Computed properties of VCrF6 (R-3)

This crystal was built from VF3 (R-3c) by replacing 50% of the V by Cr in an ordered pattern.

How was it computed?
Structure relaxed by r2SCAN in the program VASP. Also run on that structure: the hybrid HSE06 (VASP).

Computing times, on virtual CPUs of a shared Intel Xeon server
Method | k-points | One run
r2SCAN (VASP) | 9×9×9 | not given
r2SCAN (GPAW) | 9×9×9 | 13 min on 8 CPUs
rSCAN (Quantum ESPRESSO) | 9×9×9 | not given
HSE06 (VASP) | 5×5×5 | not given
One run is the wall time to compute the 8-atom cell from scratch, at fixed geometry with those k-points, plus any analysis of its bands, orbitals and charges, which differs between methods.

Bulk VCrF6 was computed with parallel spins. At its relaxed geometry under PBEsol, one antiparallel start ends about 60 meV per magnetic atom higher, and no other order was tried.

Where are the atoms?
The crystal is trigonal (R-3). Its primitive cell in JSON:
{"lattice_angstrom": [[2.4777, 1.4305, 4.4703], [-2.4777, 1.4305, 4.4703], [0.0, -2.861, 4.4703]], "species": ["F", "F", "F", "F", "F", "F", "Cr", "V"], "fractional": [[0.121, 0.3821, 0.7499], [0.7499, 0.121, 0.3821], [0.3821, 0.7499, 0.121], [0.879, 0.6179, 0.2501], [0.2501, 0.879, 0.6179], [0.6179, 0.2501, 0.879], [0.5, 0.5, 0.5], [0.0, 0.0, 0.0]]}

What is known of its stability?
At 0 K, local-orbital LDA in the program SIESTA finds no imaginary vibration at the zone centre. Its r2SCAN energy of mixing from VF3 and CrF3 in the R-3c structure is −5 meV/atom.

What does the calculation predict?
Band gap (eV): r2SCAN gives 1.07, HSE06 gives 3.66
Formation energy (eV/atom): r2SCAN gives −3.182
Spin moment per atom (μB): r2SCAN gives 0.62, HSE06 gives 0.62
Volume per atom (Å³): r2SCAN gives 11.88

In r2SCAN the valence edge is mainly V d; the conduction edge is mainly V d. The machine-learned potential CHGNet 0.3.0 disagrees on the volume per atom, giving 13.09 Å³. Local-orbital LDA in the program SIESTA disagrees on the volume per atom, giving 10.70 Å³.